Relaxed structures: Zr2TiNiSi4

The amount of Ga in Zr2TiNiSi4 was varied, by putting it in place of one Si atom (10-fold site) in cells of 32, 16 and 8 atoms. In each cell the atoms and the lattice relaxed.

Zr2TiNiSi4 (Pm), relaxed in PBEsol (VASP):
{"group": "Pm", "cell": {"a": 5.058, "b": 3.671, "c": 6.828, "beta": 100.32}, "sites": [["Ni", "1a", 0.7807, 0, 0.2427], ["Si", "1a", 0.1309, 0, 0.5239], ["Si", "1a", 0.3957, 0, 0.0149], ["Si", "1b", 0.7723, 0.5, 0.0118], ["Si", "1b", 0.8161, 0.5, 0.4486], ["Ti", "1b", 0.1673, 0.5, 0.7871], ["Zr", "1a", 0.6461, 0, 0.6894], ["Zr", "1b", 0.2909, 0.5, 0.2817]]}

Ga substituting for Si (10-fold site) in Zr2TiNiSi4 (Pm), 6.25% Ga, relaxed in PBEsol (VASP):
32
Lattice="4.4403 0 -6.3099 5.0541 -7.3824 0.4674 -5.0541 -7.3824 -0.4674" pbc="T T T"
Ti 0.373 -9.233 -5.255
Ti 0.388 -5.537 -5.265
Ti 5.427 -9.223 -4.788
Ti 5.447 -5.537 -4.813
Zr 2.854 -11.068 -4.399
Zr 2.837 -7.407 -4.383
Zr 2.837 -3.666 -4.383
Zr 7.908 -7.388 -3.931
Si 0.34 -11.078 -3.485
Si 0.338 -7.378 -3.495
Si 0.338 -3.696 -3.495
Si -1.21 -5.537 -3.161
Si -1.194 -9.229 -3.124
Si 5.394 -7.379 -3.018
Si 3.86 -9.228 -2.656
Ga 3.781 -5.537 -2.626
Zr 1.321 -12.919 -1.772
Zr 1.307 -9.214 -1.784
Ni -1.275 -7.369 -1.764
Ni -1.275 -3.705 -1.764
Zr 1.307 -1.86 -1.784
Ni -1.195 -11.009 -1.657
Zr 1.213 -5.537 -1.734
Ni 3.859 -7.447 -1.189
Si -3.077 -7.395 -0.394
Si -1.165 -12.919 -0.209
Si -1.153 -9.188 -0.187
Si -1.215 -5.537 -0.173
Si -1.153 -1.886 -0.187
Si 1.977 -11.061 0.073
Si 1.992 -7.387 0.076
Si 1.992 -3.687 0.076

Ga substituting for Si (10-fold site) in Zr2TiNiSi4 (Pm), 12.5% Ga, relaxed in PBEsol (VASP):
16
Lattice="-5.0707 3.7225 -0.474 5.0707 3.7225 0.474 4.4421 0 -6.2619" pbc="T T T"
Ti 5.49 5.584 -4.773
Ti 5.46 1.861 -4.745
Zr 2.854 3.695 -4.381
Zr 7.924 3.75 -3.907
Si 0.332 3.725 -3.47
Si 5.403 3.72 -2.996
Si 3.865 1.861 -2.643
Ga 3.802 5.584 -2.623
Zr 1.316 1.861 -1.774
Ni -1.223 3.782 -1.661
Zr 1.241 5.584 -1.738
Ni 3.848 3.663 -1.187
Si -3.099 3.729 -0.408
Si -1.197 1.861 -0.238
Si -1.193 5.584 -0.144
Si 1.972 3.715 0.066

Ga substituting for Si (10-fold site) in Zr2TiNiSi4 (Pm), 25% Ga, relaxed in PBEsol (VASP):
8
Lattice="0 -3.7529 0 -5.0884 0 -0.4988 -0.6637 0 -6.7372" pbc="T T T"
Ti -4.658 -1.876 -5.726
Zr -2.235 0 -4.923
Si -4.772 0 -3.962
Ga -1.286 -1.876 -3.121
Zr -3.842 -1.876 -2.239
Ni -1.188 0 -1.588
Si -3.139 0 -0.448
Si -1.224 -1.876 -0.2
